Relaxed structures: Sc2In3BN6

In Sc2In3BN6, every Sc atom was replaced by Ga or Y. Each began in the structure of Sc2In3BN6, and the atoms and the lattice relaxed within its symmetry.

Y2In3BN6 (Cm), held on the lattice of Sc2In3BN6, relaxed in PBE (VASP):
{"group": "Cm", "cell": {"a": 12.269, "b": 3.515, "c": 7.811, "beta": 101.07}, "sites": [["B", "2a", 0.2004, 0.5, 0.9301], ["In", "2a", 0.1045, 0, 0.1954], ["In", "2a", 0.3674, 0, 0.2542], ["In", "2a", 0.4368, 0, 0.8982], ["N", "2a", 0.113, 0.5, 0.0452], ["N", "2a", 0.1828, 0.5, 0.7413], ["N", "2a", 0.234, 0, 0.419], ["N", "2a", 0.281, 0, 0.9941], ["N", "2a", 0.4559, 0.5, 0.7589], ["N", "2a", 0.4656, 0.5, 0.3485], ["Y", "2a", 0.0907, 0, 0.6164], ["Y", "2a", 0.308, 0.5, 0.5588]]}
